Relaxed structures: TiIrP

In TiIrP, one P atom in 9 (9-fold site) was replaced by C, S or Te. All runs used one cell of 27 atoms, in which the atoms and the lattice relaxed.

TiIrP (P31m), relaxed in r2SCAN (VASP):
{"group": "P31m", "cell": {"a": 6.235, "c": 3.738}, "sites": [["Ir", "3c", 0, 0.7384, 0.5], ["P", "1a", 0, 0, 0.0002], ["P", "2b", "1/3", "2/3", 0.4998], ["Ti", "3c", 0, 0.4094, 0]]}

TiIrP (P31m), relaxed in PBEsol (VASP):
{"group": "P31m", "cell": {"a": 6.2, "c": 3.717}, "sites": [["Ir", "3c", 0, 0.7407, 0.5007], ["P", "1a", 0, 0, 0.0004], ["P", "2b", "1/3", "2/3", 0.4995], ["Ti", "3c", 0, 0.4102, 0.9995]]}

TiIrP (P31m), relaxed in SCAN+rVV10 (VASP):
{"group": "P31m", "cell": {"a": 6.148, "c": 3.741}, "sites": [["Ir", "3c", 0, 0.7423, 0.4991], ["P", "1a", 0, 0, 0.9996], ["P", "2b", "1/3", "2/3", 0.5011], ["Ti", "3c", 0, 0.4101, 0.0003]]}

C substituting for P (9-fold site) in TiIrP (P31m), 1 in 9, relaxed in r2SCAN (VASP):
{"group": "R3m", "cell": {"a": 10.689, "c": 11.467}, "sites": [["C", "3a", 0, 0, 0.9404], ["Ir", "9b", 0.0833, 0.1666, 0.1816], ["Ir", "9b", 0.0877, 0.1753, 0.8255], ["Ir", "9b", 0.0905, 0.181, 0.5036], ["P", "3a", 0, 0, 0.3456], ["P", "3a", 0, 0, 0.6596], ["P", "18c", 0.0022, 0.3343, 0.8339], ["Ti", "9b", 0.1921, 0.3843, 0.005], ["Ti", "9b", 0.1951, 0.3902, 0.3289], ["Ti", "9b", 0.2195, 0.4391, 0.6724]]}

C substituting for P (9-fold site) in TiIrP (P31m), 1 in 9, relaxed in PBEsol (VASP):
{"group": "R3m", "cell": {"a": 10.65, "c": 11.319}, "sites": [["C", "3a", 0, 0, 0.9459], ["Ir", "9b", 0.083, 0.1659, 0.1788], ["Ir", "9b", 0.087, 0.1741, 0.827], ["Ir", "9b", 0.0899, 0.1798, 0.504], ["P", "3a", 0, 0, 0.3451], ["P", "3a", 0, 0, 0.661], ["P", "18c", 0.0023, 0.3343, 0.8338], ["Ti", "9b", 0.1927, 0.3855, 0.005], ["Ti", "9b", 0.1946, 0.3892, 0.329], ["Ti", "9b", 0.2166, 0.4332, 0.6713]]}

C substituting for P (9-fold site) in TiIrP (P31m), 1 in 9, relaxed in SCAN+rVV10 (VASP):
{"group": "R3m", "cell": {"a": 10.549, "c": 11.464}, "sites": [["C", "3a", 0, 0, 0.9429], ["Ir", "9b", 0.083, 0.166, 0.1806], ["Ir", "9b", 0.0865, 0.1729, 0.8258], ["Ir", "9b", 0.0892, 0.1785, 0.5034], ["P", "3a", 0, 0, 0.345], ["P", "3a", 0, 0, 0.6602], ["P", "18c", 0.0021, 0.3345, 0.834], ["Ti", "9b", 0.1922, 0.3845, 0.0035], ["Ti", "9b", 0.1953, 0.3906, 0.3307], ["Ti", "9b", 0.2181, 0.4363, 0.6718]]}

S substituting for P (9-fold site) in TiIrP (P31m), 1 in 9, relaxed in r2SCAN (VASP):
{"group": "R3m", "cell": {"a": 10.764, "c": 11.378}, "sites": [["Ir", "9b", 0.0855, 0.171, 0.502], ["Ir", "9b", 0.0858, 0.1716, 0.1765], ["Ir", "9b", 0.0916, 0.1831, 0.8215], ["P", "3a", 0, 0, 0.3377], ["P", "3a", 0, 0, 0.6683], ["P", "18c", 0.0017, 0.3344, 0.1669], ["S", "3a", 0, 0, 0.9913], ["Ti", "9b", 0.1937, 0.3875, 0.0009], ["Ti", "9b", 0.195, 0.39, 0.3359], ["Ti", "9b", 0.207, 0.4141, 0.6636]]}

S substituting for P (9-fold site) in TiIrP (P31m), 1 in 9, relaxed in PBEsol (VASP):
{"group": "R3m", "cell": {"a": 10.714, "c": 11.271}, "sites": [["Ir", "9b", 0.0854, 0.1708, 0.5021], ["Ir", "9b", 0.0855, 0.171, 0.175], ["Ir", "9b", 0.0903, 0.1807, 0.8229], ["P", "3a", 0, 0, 0.3377], ["P", "3a", 0, 0, 0.6679], ["P", "18c", 0.0012, 0.3341, 0.1668], ["S", "3a", 0, 0, 0.9928], ["Ti", "9b", 0.194, 0.3879, 0.0011], ["Ti", "9b", 0.1951, 0.3903, 0.3352], ["Ti", "9b", 0.206, 0.4119, 0.6639]]}

S substituting for P (9-fold site) in TiIrP (P31m), 1 in 9, relaxed in SCAN+rVV10 (VASP):
{"group": "R3m", "cell": {"a": 10.63, "c": 11.362}, "sites": [["Ir", "9b", 0.0841, 0.1682, 0.5022], ["Ir", "9b", 0.0854, 0.1707, 0.1762], ["Ir", "9b", 0.0908, 0.1817, 0.8222], ["P", "3a", 0, 0, 0.3369], ["P", "3a", 0, 0, 0.6691], ["P", "18c", 0.0012, 0.3345, 0.1666], ["S", "3a", 0, 0, 0.9901], ["Ti", "9b", 0.1934, 0.3868, 0.0021], ["Ti", "9b", 0.1948, 0.3896, 0.3347], ["Ti", "9b", 0.2067, 0.4134, 0.6641]]}

Te substituting for P (9-fold site) in TiIrP (P31m), 1 in 9, relaxed in r2SCAN (VASP):
{"group": "R3m", "cell": {"a": 10.881, "c": 11.441}, "sites": [["Ir", "9b", 0.0837, 0.1674, 0.5], ["Ir", "9b", 0.0916, 0.1832, 0.8252], ["Ir", "9b", 0.0921, 0.1841, 0.1768], ["P", "3a", 0, 0, 0.3307], ["P", "3a", 0, 0, 0.6692], ["P", "18c", 0.0011, 0.3321, 0.4992], ["Te", "3a", 0, 0, 0.0017], ["Ti", "9b", 0.1913, 0.3827, 0.6604], ["Ti", "9b", 0.1974, 0.3948, 0.002], ["Ti", "9b", 0.1974, 0.3948, 0.3367]]}

Te substituting for P (9-fold site) in TiIrP (P31m), 1 in 9, relaxed in PBEsol (VASP):
{"group": "R3m", "cell": {"a": 10.821, "c": 11.37}, "sites": [["Ir", "9b", 0.0834, 0.1669, 0.4998], ["Ir", "9b", 0.0908, 0.1817, 0.8249], ["Ir", "9b", 0.0911, 0.1821, 0.1774], ["P", "3a", 0, 0, 0.3315], ["P", "3a", 0, 0, 0.6688], ["P", "18c", 0.0008, 0.3322, 0.4991], ["Te", "3a", 0, 0, 0.0015], ["Ti", "9b", 0.1914, 0.3829, 0.6604], ["Ti", "9b", 0.1968, 0.3935, 0.0021], ["Ti", "9b", 0.1973, 0.3946, 0.3364]]}

Te substituting for P (9-fold site) in TiIrP (P31m), 1 in 9, relaxed in SCAN+rVV10 (VASP):
{"group": "R3m", "cell": {"a": 10.763, "c": 11.364}, "sites": [["Ir", "9b", 0.083, 0.166, 0.4994], ["Ir", "9b", 0.0911, 0.1822, 0.8262], ["Ir", "9b", 0.0913, 0.1827, 0.1759], ["P", "3a", 0, 0, 0.33], ["P", "3a", 0, 0, 0.6696], ["P", "18c", 0.0007, 0.3318, 0.4995], ["Te", "3a", 0, 0, 0.0016], ["Ti", "9b", 0.191, 0.382, 0.6602], ["Ti", "9b", 0.1968, 0.3937, 0.0019], ["Ti", "9b", 0.1978, 0.3956, 0.3371]]}
